Crystal record: HgHfNSb (P3m1)

HgHfNSb was built from HgTiNSb (P3m1; itself made from InN by substitution) by replacing Ti by Hf.

How was it computed?
PBE: plane-wave DFT (GPAW), gave the structure
PET-MAD-S 1.6: machine-learned potential, relaxed for itself

Computing times, on virtual CPUs of a shared server
Method | k-points | One run
PBE (GPAW) | 9×9×6 | 3.2 min on 2 CPUs
MS2 (VASP) | 9×9×6 | not given
PET-MAD-S 1.6 | n/a | under 1 s on 1 CPU
One run is the wall time to compute the 4-atom cell from scratch, at fixed geometry with those k-points, plus any analysis of its bands, orbitals and charges, which differs between methods.

A machine-learned potential finds that this structure, once disturbed, distorts and gains at least 337 meV per atom. Relaxed with PBE (VASP) in place of PBE (GPAW), this cell has proportions that differ by 10%, so its geometry is uncertain. The density of states is a broadened average over interpolated bands, and can be 20% or more from the value at the Fermi level itself. The orbitals' densities at the program's own Fermi level add up to more than the PBE density of states. Two such values in three are over 10% too low, and some by half. The Fermi velocity is from interpolated bands, which at times puts it 10 to 20% too low.

Where are the atoms?
The crystal is trigonal (P3m1). Its primitive cell in POSCAR format:
HgHfNSb
1.0
4.2655 0 0
-2.1328 3.694 0
0 0 6.4791
N Hf Sb Hg
1 1 1 1
Direct
0 0 0.8813
0 0 0.5824
0.6667 0.3333 0.3703
0.6667 0.3333 0.9259

What does the calculation predict?
Property | PBE | PET-MAD-S 1.6
Formation energy (eV/atom) | 0.232 | 0.154
Volume per atom (Å³) | 25.52 | 24.70
Density of states at E_F (states/eV per atom) | 0.16 | n/a
Mean Fermi velocity (10⁵ m/s) | 2.3 | n/a

It has no band gap in PBE. In VASP, PBE gives a mean Fermi velocity of 3.1 × 10⁵ m/s.

What is known of its stability?
At 0 K, PET-MAD-S 1.6 finds almost no stiffness against one strain. In PBE it is unstable against its elements.